Relaxed structures: In3GaS4

One point defect at a time was put into In3GaS4: S vacancy (site 4 of 4); In vacancy (site 1 of 3). The perfect cell has 32 atoms. Its lattice was held, and the atoms relaxed.

In3GaS4 (Pm), relaxed in PBEsol:
{"group": "Pm", "cell": {"a": 4.413, "b": 3.866, "c": 10.43, "beta": 90.31}, "sites": [["Ga", "1a", 0.1372, 0, 0.1237], ["In", "1a", 0.8923, 0, 0.8916], ["In", "1b", 0.3828, 0.5, 0.6204], ["In", "1b", 0.6181, 0.5, 0.3759], ["S", "1a", 0.0117, 0, 0.6531], ["S", "1a", 0.9861, 0, 0.3367], ["S", "1b", 0.4532, 0.5, 0.1451], ["S", "1b", 0.5185, 0.5, 0.8536]]}

A neutral S vacancy (site 4 of 4) in In3GaS4 (Pm), 32-atom cell, relaxed in PBEsol:
31
Lattice="-8.8263 0 0.0276 -4.4132 -7.7315 0.0138 4.3895 0 10.416" pbc="T T T"
Ga -8.244 -3.89 1.349
Ga -3.831 -3.841 1.335
Ga -8.236 0 1.287
Ga -4.051 0 1.429
S -11.27 -5.793 1.546
S -6.857 -1.939 1.532
S -6.954 -5.885 1.618
S -2.54 -1.846 1.605
S -4.527 -3.749 3.541
S -0.081 0 3.491
S -8.94 -3.982 3.554
In -10.356 -6.18 3.877
In -1.637 -2.004 3.947
In -5.942 -1.552 3.864
In -6.05 -5.728 3.961
In -2.684 -5.801 6.422
In -7.097 -1.93 6.436
In -7.128 -5.793 6.495
In -2.715 -1.938 6.482
S -4.355 -3.871 6.814
S 0.058 -3.86 6.8
S -4.339 0 6.805
S 0.064 0 6.798
S -6.559 -5.784 8.923
S -2.147 -5.792 8.893
S -2.145 -1.948 8.909
S 2.266 -1.94 8.879
In -4.89 -3.861 9.314
In -0.477 -3.871 9.3
In -0.509 0 9.283
In 3.882 0 9.276

A neutral In vacancy (site 1 of 3) in In3GaS4 (Pm), 32-atom cell, spin-polarized, relaxed in PBEsol:
31
Lattice="-8.8263 0 0.0276 -4.4132 -7.7315 0.0138 4.3895 0 10.416" pbc="T T T"
S -11.314 -5.799 1.311
Ga -8.286 -3.844 1.276
Ga -3.817 -3.757 1.26
Ga -8.23 -0.109 1.273
Ga -3.872 -0.022 1.263
S -6.88 -5.799 1.523
S -6.801 -2.009 1.609
S -2.388 -1.856 1.595
S -4.342 -7.699 3.54
S -4.342 -3.898 3.54
S -8.95 -7.728 3.569
In -10.531 -5.799 3.593
S -8.95 -3.869 3.569
In -5.99 -5.799 3.969
In -1.675 -1.849 4.04
In -6.088 -2.017 4.054
In -7.12 -5.799 6.509
In 1.579 -1.896 6.543
In -2.835 -1.97 6.557
S -8.818 -7.689 6.838
S -4.287 -7.633 6.804
S -4.287 -3.964 6.804
S 0.008 -3.908 6.81
S -6.546 -5.799 8.93
S -2.168 -1.919 8.966
S 2.246 -1.947 8.952
S -2.198 -5.799 9.215
In -4.864 -3.859 9.201
In -0.451 -0.006 9.187
In -0.538 -3.854 9.277
In 3.875 -0.011 9.263
